Relaxed structures: RbNiCl3

In RbNiCl3, one Ni atom in 6 was replaced by Li, Cr or Cu. All runs used one cell of 30 atoms, in which the atoms and the lattice relaxed.

Li substituting for Ni in RbNiCl3 (P63/mmc), 1 in 6, spin-polarized, relaxed in PBEsol (VASP):
{"group": "R-3", "cell": {"a": 11.864, "c": 17.494}, "sites": [["Cl", "18f", 0.0006, 0.8389, 0.0928], ["Cl", "18f", 0.0012, 0.8447, 0.4178], ["Cl", "18f", 0.0019, 0.1566, 0.2538], ["Li", "3a", 0, 0, 0], ["Ni", "3b", 0, 0, 0.5], ["Ni", "6c", 0, 0, 0.1677], ["Ni", "6c", 0, 0, 0.335], ["Rb", "18f", 0.0028, 0.6751, 0.9157]]}

Cr substituting for Ni in RbNiCl3 (P63/mmc), 1 in 6, spin-polarized, relaxed in PBEsol (VASP):
{"group": "R-3", "cell": {"a": 11.932, "c": 17.355}, "sites": [["Cl", "18f", 0.0002, 0.8429, 0.0795], ["Cl", "18f", 0.002, 0.8422, 0.752], ["Cl", "18f", 0.0022, 0.1588, 0.5839], ["Cr", "3a", 0, 0, 0], ["Ni", "3b", 0, 0, 0.5], ["Ni", "6c", 0, 0, 0.1668], ["Ni", "6c", 0, 0, 0.3319], ["Rb", "18f", 0.0017, 0.3422, 0.0828]]}

Cu substituting for Ni in RbNiCl3 (P63/mmc), 1 in 6, spin-polarized, relaxed in PBEsol (VASP):
{"group": "P-1", "cell": {"a": 8.98, "b": 9.03, "c": 9.065, "alpha": 83.15, "beta": 82.44, "gamma": 82.65}, "sites": [["Cl", "2i", 0.0725, 0.7668, 0.9134], ["Cl", "2i", 0.0945, 0.9238, 0.2635], ["Cl", "2i", 0.0946, 0.2549, 0.4049], ["Cl", "2i", 0.2385, 0.0779, 0.9313], ["Cl", "2i", 0.25, 0.4047, 0.0926], ["Cl", "2i", 0.2605, 0.5717, 0.4177], ["Cl", "2i", 0.4112, 0.0962, 0.2474], ["Cl", "2i", 0.4171, 0.26, 0.5715], ["Cl", "2i", 0.4242, 0.5828, 0.7393], ["Cu", "1a", 0, 0, 0], ["Ni", "1h", 0.5, 0.5, 0.5], ["Ni", "2i", 0.1675, 0.1614, 0.1707], ["Ni", "2i", 0.335, 0.3343, 0.3315], ["Rb", "2i", 0.0794, 0.4095, 0.7474], ["Rb", "2i", 0.2471, 0.9196, 0.5795], ["Rb", "2i", 0.4149, 0.7476, 0.0882]]}
